Relaxed structures: BiSeI

A uniaxial stress strained BiSeI along [010]. Positive strain is tensile. The atoms and the rest of the lattice relaxed, so that the only stress is the imposed one.

BiSeI (Pnma), -0.8% uniaxial strain along [010], relaxed in PBE+D3(BJ) (VASP):
{"group": "Pnma", "cell": {"a": 8.664, "b": 4.175, "c": 10.558}, "sites": [["Bi", "4c", 0.1339, 0.75, 0.8716], ["I", "4c", 0.0155, 0.75, 0.3294], ["Se", "4c", 0.171, 0.25, 0.0539]]}

BiSeI (Pnma), +0.8% uniaxial strain along [010], relaxed in PBE+D3(BJ) (VASP):
{"group": "Pnma", "cell": {"a": 8.651, "b": 4.242, "c": 10.46}, "sites": [["Bi", "4c", 0.1342, 0.75, 0.8714], ["I", "4c", 0.0128, 0.75, 0.3293], ["Se", "4c", 0.1706, 0.25, 0.0534]]}

BiSeI (Pnma), +1.6% uniaxial strain along [010], relaxed in PBE+D3(BJ) (VASP):
{"group": "Pnma", "cell": {"a": 8.645, "b": 4.276, "c": 10.408}, "sites": [["Bi", "4c", 0.1345, 0.75, 0.8714], ["I", "4c", 0.0114, 0.75, 0.3293], ["Se", "4c", 0.1703, 0.25, 0.0533]]}

BiSeI (Pnma), +1.6% uniaxial strain along [010], other dimensions held, relaxed in PBE+D3(BJ) (VASP):
{"group": "Pnma", "cell": {"a": 8.656, "b": 4.276, "c": 10.511}, "sites": [["Bi", "4c", 0.1328, 0.75, 0.8718], ["I", "4c", 0.0126, 0.75, 0.3276], ["Se", "4c", 0.171, 0.25, 0.0519]]}
